LaZrNi2 (Amm2)

This crystal was derived from LaScNi2 (Amm2) by replacing Sc by Zr.

We optimised the atoms and lattice with plane-wave r2SCAN in our DFT code, keeping the symmetry. For comparison we relaxed it with the hybrid HSE06 (our DFT code).

Computing times, on virtual CPUs of a shared AMD EPYC server
Method | k-points | One run
r2SCAN (our DFT code) | 9×12×12 | 61 s on 1 CPU
r2SCAN (our DFT code, second run) | 9×12×12 | 44 s on 1 CPU
HSE06 (our DFT code) | 7×10×10 | 56 s on 6 CPUs
PBEsol+DMFT (w2dynamics) | 10×8×10 | not given
One run is the wall time to compute the 4-atom cell from scratch, at fixed geometry with those k-points, plus any analysis of its bands, orbitals and charges, which differs between methods. DMFT's k-points and times are for primitive cells, which can have fewer atoms, and one run covers its bands and all the iterations of its loop.

The properties listed below are for a state with no moment on Ni. The plasma energy is the unscreened one, from the bands' slopes on the Fermi surface, which was sampled on a fine grid of its own, and not on the k-mesh. It is not the plasmon's energy, which is shifted by transitions between bands. Among metals that have been measured, Drude fits to optical data mostly come within 10% of such values for simple and noble metals. They are up to about 40% lower for transition metals and their compounds, and lower still for strongly correlated ones. The mean over directions is a root mean square. The product ρλ of resistivity and mean free path follows from the Fermi surface alone, which was sampled on a fine grid of its own, and not on the k-mesh. It assumes one mean free path λ for all electrons, and gives neither ρ nor λ by itself. The smaller it is, the less resistivity a thin film's or wire's surfaces add. As a guide to real films it is rough: among metals that have been measured, fits to resistivity against thickness match it for some, and are larger for most, at times tenfold. The mean over directions is a harmonic one. HSE06 tends to make a metal's bands too wide and its moments too large, so a GGA is often nearer to measurement.

Method | Formation energy (eV/atom) | Volume per atom (Å³) | Drude plasma energy (mean over directions), in eV | Resistivity times mean free path, ρλ (mean over directions), in 10⁻¹⁶ Ω m²
r2SCAN | −0.246 | 19.33 | 3.99 | 12.4
HSE06 | −0.255 | 19.33 | n/a | n/a

It has no band gap in r2SCAN, and the states at the Fermi level are mainly Zr d, La d and Ni d. It has none in HSE06 either. GAM in the program VASP disagrees on the formation energy, giving −0.100 eV/atom. Dynamical mean-field theory (PBEsol+DMFT in w2dynamics; U = 8.5 eV and J = 0.93 eV on Ni d; no 4f states) describes the paramagnet at 600 K. Such results depend on U and J. The paramagnet is a Fermi liquid. It has a mass enhancement of 1.1 and no large unscreened d moment.

At 0 K, PBEsol in our DFT code finds an imaginary vibration in a supercell of 192 atoms, which may only come from too few k-points.

The crystal is orthorhombic (Amm2). Its primitive cell in JSON:
{"lattice_angstrom": [[4.2695, 0.0, 0.0], [0.0, 1.7353, 5.2167], [0.0, -1.7353, 5.2167]], "species": ["Zr", "Ni", "Ni", "La"], "fractional": [[0.5, 0.727, 0.727], [0.0, 0.2694, 0.2694], [0.5, 0.4229, 0.4229], [0.0, 0.9989, 0.9989]]}